WCr7 (P2/m)

This crystal was derived from WMo7 (P2/m; itself made from Mo by substitution) by replacing Mo by Cr.

Method
VASP relaxed the cell in PBEsol, with PBE PAW potentials (Cr_pv, W_sv), a 500 eV cutoff, Gaussian smearing of 0.1 eV. That geometry also served for SCAN (VASP). A copy was also relaxed with the machine-learned potential PET-OMat-S.

Computing times, on virtual CPUs of a shared server
Method | k-points | One run
PBEsol (VASP) | 15×5×8 | 3.6 min on 4 CPUs
SCAN (VASP) | 15×5×8 | 6.2 min on 4 CPUs
PET-OMat-S | n/a | under 1 s on 1 CPU
One run is the wall time to compute the 8-atom cell from scratch, at fixed geometry with those k-points, plus any analysis of its bands, orbitals and charges, which differs between methods.

The properties listed below are for a state with no moment on Cr. The density of states is a broadened average over interpolated bands, and can be 20% or more from the value at the Fermi level itself.

Properties
Method | Formation energy (eV/atom) | Volume per atom (Å³) | Bulk modulus (GPa) | Density of states at E_F (states/eV per atom)
PBEsol | 0.067 | 11.81 | n/a | 0.72
PET-OMat-S | 0.059 | 12.27 | 211 | n/a
SCAN | n/a | n/a | n/a | 0.63

It has no band gap in PBEsol, and the states at the Fermi level are mainly Cr d.

Stability
At 0 K, PET-OMat-S finds no imaginary vibration in a supercell of 64 atoms. In PBEsol it is unstable against its elements.

Structure
Monoclinic, P2/m (No. 10), with a = 2.513 Å, b = 8.049 Å, c = 4.742 Å, β = 100.0°
Cr 1a (0, 0, 0), 4o (0.749, 0.259, 0.245), 1h (1/2, 1/2, 1/2), 1b (0, 1/2, 0)
W 1g (1/2, 0, 1/2)